Relaxed structures: Ge2SSe

The S and Se atoms of Ge2SSe were arranged in different patterns on the sites that they share. All patterns used one cell of 16 atoms with 8 of these sites, and the atoms and the lattice relaxed.

Ge2SSe (Pm), relaxed in LDA (CP2K):
{"group": "Pm", "cell": {"a": 4.215, "b": 7.449, "c": 10.433, "beta": 90.22}, "sites": [["Ge", "1a", 0.5988, 0, 0.3736], ["Ge", "1a", 0.8665, 0, 0.8853], ["Ge", "1b", 0.6086, 0.5, 0.3809], ["Ge", "1b", 0.8808, 0.5, 0.8806], ["Ge", "2c", 0.119, 0.243, 0.1129], ["Ge", "2c", 0.3878, 0.2579, 0.6268], ["S", "1a", 0.497, 0, 0.1433], ["S", "1b", 0.0071, 0.5, 0.6534], ["S", "2c", 0.5037, 0.2521, 0.8537], ["Se", "1a", 0.9932, 0, 0.6473], ["Se", "1b", 0.5119, 0.5, 0.1399], ["Se", "2c", 0.0076, 0.2486, 0.3544]]}

Ge2SSe (P1), relaxed in rVV10 (our DFT code):
16
Lattice="4.4648 0 0.0002 0 7.6767 0.002 -0.0619 0.0028 11.0545" pbc="T T T"
Ge 0.664 1.936 1.35
Ge 0.658 5.768 1.36
S 2.259 0.015 1.645
S 2.264 3.851 1.656
Se 0.03 1.934 3.904
Se 0.027 5.768 3.921
Ge 2.731 0.015 4.07
Ge 2.733 3.848 4.08
Ge 1.661 2.002 6.986
Ge 1.611 5.7 6.953
Se 4.393 0.027 7.168
S -0.012 3.837 7.276
S 2.23 1.949 9.418
Se 2.171 5.764 9.51
Ge 3.857 0.086 9.718
Ge 3.897 3.79 9.697

Ge2SSe (P1), relaxed in LDA (CP2K):
16
Lattice="4.2124 0 0.005 0 7.4491 0.0041 -0.0467 0.0059 10.4441" pbc="T T T"
Ge 0.58 1.882 1.202
Ge 0.574 5.595 1.217
S 2.129 0.016 1.524
S 2.136 3.736 1.538
Se 0.023 1.878 3.712
Se 0.019 5.595 3.733
Ge 2.523 0.017 3.899
Ge 2.522 3.732 3.915
Ge 1.63 1.942 6.549
Ge 1.576 5.537 6.498
Se 4.16 0.034 6.772
S 0.002 3.723 6.851
S 2.121 1.896 8.946
Se 2.068 5.593 9.004
Ge 3.741 3.685 9.234
Ge 3.7 0.081 9.266

Ge2SSe (P21/c), relaxed in r2SCAN+rVV10 (our DFT code):
{"group": "P2_1/c", "cell": {"a": 7.407, "b": 4.485, "c": 10.844, "beta": 90.09}, "sites": [["Ge", "4e", 0.1164, 0.6133, 0.1272], ["Ge", "4e", 0.366, 0.1238, 0.3753], ["S", "4e", 0.1227, 0.0217, 0.8451], ["Se", "4e", 0.3729, 0.5083, 0.6465]]}

Ge2SSe (P21/c), relaxed in rVV10 (our DFT code):
{"group": "P2_1/c", "cell": {"a": 7.677, "b": 4.452, "c": 11.091, "beta": 90.12}, "sites": [["Ge", "4e", 0.1158, 0.622, 0.1278], ["Ge", "4e", 0.3655, 0.1312, 0.3738], ["S", "4e", 0.123, 0.0023, 0.8465], ["Se", "4e", 0.3732, 0.0101, 0.1431]]}

Ge2SSe (P21/c), relaxed in LDA (CP2K):
{"group": "P2_1/c", "cell": {"a": 7.449, "b": 4.198, "c": 10.478, "beta": 90.06}, "sites": [["Ge", "4e", 0.1164, 0.6079, 0.1219], ["Ge", "4e", 0.3654, 0.1185, 0.3805], ["S", "4e", 0.1222, 0.0041, 0.8497], ["Se", "4e", 0.3728, 0.0075, 0.1417]]}

Ge2SSe (Pmn21), relaxed in r2SCAN+rVV10 (our DFT code):
{"group": "Pmn2_1", "cell": {"a": 3.706, "b": 10.792, "c": 4.494}, "sites": [["Ge", "2a", 0, 0.3778, 0.6214], ["Ge", "2a", 0, 0.8724, 0.8828], ["S", "2a", 0, 0.5933, 0.471], ["Se", "2a", 0, 0.1051, 0.0015]]}

Ge2SSe (Pmn21), relaxed in rVV10 (our DFT code):
{"group": "Pmn2_1", "cell": {"a": 3.837, "b": 11.026, "c": 4.477}, "sites": [["Ge", "2a", 0, 0.3794, 0.6286], ["Ge", "2a", 0, 0.8721, 0.8751], ["S", "2a", 0, 0.5962, 0.4883], ["Se", "2a", 0, 0.1063, 0.9847]]}

Ge2SSe (Pmn21), relaxed in LDA (CP2K):
{"group": "Pmn2_1", "cell": {"a": 3.721, "b": 10.415, "c": 4.226}, "sites": [["Ge", "2a", 0, 0.3733, 0.6169], ["Ge", "2a", 0, 0.8648, 0.8872], ["S", "2a", 0, 0.5987, 0.4866], ["Se", "2a", 0, 0.108, 0.986]]}
